Tetragonal Ba3Sn2O7 from first principles

This crystal was derived from Ba3Zr2O7 (I4/mmm) by replacing Zr by Sn.

We optimised the atoms and lattice with plane-wave PBEsol in Quantum ESPRESSO, keeping the symmetry. We then ran LDA (VASP) on the result. For comparison we relaxed it with the machine-learned potential PET-OMat-S.

Computing times, on virtual CPUs of a shared server
Method | k-points | One run
PBEsol (Quantum ESPRESSO) | 8×8×8 | 2.5 min on 16 CPUs
LDA (VASP) | 8×8×8 | not given
PET-OMat-S | n/a | under 1 s on 1 CPU
One run is the wall time to compute the 12-atom cell from scratch, at fixed geometry with those k-points, plus any analysis of its bands, orbitals and charges, which differs between methods.

The crystal is tetragonal (I4/mmm). Its primitive cell in fractional coordinates:
a, b, c = 4.147, 4.147, 11.127 Å; α, β, γ = 79.26°, 79.26°, 90°
O 0.0954 0.5954 0.8093
O 0.5 0.5 0
O 0.6927 0.6927 0.6147
O 0.4046 0.9046 0.1907
O 0.5954 0.0954 0.8093
O 0.3073 0.3073 0.3853
O 0.9046 0.4046 0.1907
Sn 0.5966 0.5966 0.8068
Sn 0.4034 0.4034 0.1932
Ba 0 0 0
Ba 0.8149 0.8149 0.3702
Ba 0.1851 0.1851 0.6298

Property | Method and value
Band gap (eV) | PBEsol gives 1.90, LDA gives 1.84
Formation energy (eV/atom) | PBEsol gives −2.392
Volume per atom (Å³) | PBEsol gives 15.38, PET-OMat-S gives 16.09
Bulk modulus (GPa) | PET-OMat-S gives 107

In PBEsol the gap is indirect; the valence edge is mainly O p.

The measured lattice constant a is 4.129 Å (quoted by Li et al., 2015), while PBEsol gives 4.147 Å. The measured lattice constant c is 21.46 Å (quoted by Li et al., 2015), while PBEsol gives 21.468 Å. The measured volume per atom is 15.24 Å³ (quoted by Li et al., 2015), while PBEsol gives 15.38 Å³.

At 0 K, PET-OMat-S finds no imaginary vibration in a supercell of 48 atoms.